Relaxed structures: ZrMoSe2Te2

In ZrMoSe2Te2, one Se atom in 8 (next to 3 Zr) was replaced by As or Bi. All runs used one cell of 24 atoms, in which the atoms and the lattice relaxed.

As substituting for Se (next to 3 Zr) in ZrMoSe2Te2 (P3m1), 1 in 8, relaxed in rev-vdW-DF2 (VASP):
{"group": "P3m1", "cell": {"a": 7.116, "c": 13.609}, "sites": [["As", "1a", 0, 0, 0.6153], ["Mo", "1a", 0, 0, 0.2454], ["Mo", "3d", 0.5, 0.0001, 0.2456], ["Se", "1c", "2/3", "1/3", 0.1302], ["Se", "3d", 0.1668, 0.3336, 0.1302], ["Se", "3d", 0.5006, 0.0013, 0.615], ["Te", "1a", 0, 0, 0.8938], ["Te", "1c", "2/3", "1/3", 0.3797], ["Te", "3d", 0.0004, 0.5002, 0.892], ["Te", "3d", 0.1664, 0.3327, 0.3798], ["Zr", "1c", "2/3", "1/3", 0.7388], ["Zr", "3d", 0.1655, 0.331, 0.7362]]}

Bi substituting for Se (next to 3 Zr) in ZrMoSe2Te2 (P3m1), 1 in 8, relaxed in rev-vdW-DF2 (VASP):
{"group": "P3m1", "cell": {"a": 7.057, "c": 13.966}, "sites": [["Bi", "1a", 0, 0, 0.5884], ["Mo", "1a", 0, 0, 0.243], ["Mo", "3d", 0.5005, 0.0011, 0.2422], ["Se", "1c", "2/3", "1/3", 0.1287], ["Se", "3d", 0.1665, 0.333, 0.129], ["Se", "3d", 0.5002, 0.0005, 0.6209], ["Te", "1a", 0, 0, 0.8966], ["Te", "1c", "2/3", "1/3", 0.3746], ["Te", "3d", 0.1674, 0.3349, 0.3734], ["Te", "3d", 0.5005, 0.0011, 0.8956], ["Zr", "1c", "2/3", "1/3", 0.7418], ["Zr", "3d", 0.1691, 0.3382, 0.7479]]}
